Relaxed structures: MgZrCo4

One point defect at a time was put into MgZrCo4: Co vacancy; Zr-on-Co antisite. The perfect cell has 24 atoms. Its lattice was held, and the atoms relaxed.

A neutral Co vacancy in MgZrCo4 (F-43m), 24-atom cell, spin-polarized, relaxed in r2SCAN:
{"group": "R3m", "cell": {"a": 9.712, "c": 11.895}, "sites": [["Co", "9b", 0, 0.5, 0.3751], ["Co", "9b", 0.0811, 0.1622, 0.5392], ["Co", "9b", 0.1644, 0.0822, 0.2112], ["Co", "18c", 0.0808, 0.4138, 0.5408], ["Mg", "3a", 0, 0, 0.0013], ["Mg", "9b", 0.1676, 0.3353, 0.3326], ["Zr", "3a", 0, 0, 0.7523], ["Zr", "9b", 0.1678, 0.3357, 0.0843]]}

A neutral Co vacancy in MgZrCo4 (F-43m), 24-atom cell, spin-polarized, relaxed in PBEsol:
{"group": "R3m", "cell": {"a": 9.544, "c": 11.689}, "sites": [["Co", "9b", 0.0821, 0.1642, 0.5405], ["Co", "9b", 0.1635, 0.0818, 0.2088], ["Co", "9b", 0.1668, 0.3336, 0.7079], ["Co", "18c", 0.082, 0.4146, 0.5417], ["Mg", "3a", 0, 0, 0.0003], ["Mg", "9b", 0.1667, 0.3334, 0.3332], ["Zr", "3a", 0, 0, 0.7515], ["Zr", "9b", 0.1671, 0.3342, 0.084]]}

A neutral Zr-on-Co antisite in MgZrCo4 (F-43m), 24-atom cell, spin-polarized, relaxed in r2SCAN:
{"group": "R3m", "cell": {"a": 9.712, "c": 11.895}, "sites": [["Co", "9b", 0.0035, 0.5017, 0.3757], ["Co", "9b", 0.086, 0.172, 0.5467], ["Co", "9b", 0.1732, 0.0866, 0.2019], ["Co", "18c", 0.0006, 0.2494, 0.875], ["Mg", "3a", 0, 0, 0.9959], ["Mg", "9b", 0.1713, 0.3425, 0.3338], ["Zr", "3a", 0, 0, 0.3724], ["Zr", "3a", 0, 0, 0.7529], ["Zr", "9b", 0.0153, 0.5077, 0.7514]]}

A neutral Zr-on-Co antisite in MgZrCo4 (F-43m), 24-atom cell, spin-polarized, relaxed in PBEsol:
{"group": "R3m", "cell": {"a": 9.544, "c": 11.689}, "sites": [["Co", "9b", 0.0013, 0.5007, 0.3745], ["Co", "9b", 0.087, 0.1741, 0.5435], ["Co", "9b", 0.1704, 0.0852, 0.2037], ["Co", "18c", 0.0849, 0.4179, 0.5427], ["Mg", "3a", 0, 0, 0.9945], ["Mg", "9b", 0.1718, 0.3437, 0.3336], ["Zr", "3a", 0, 0, 0.3758], ["Zr", "3a", 0, 0, 0.7503], ["Zr", "9b", 0.0156, 0.5078, 0.7525]]}
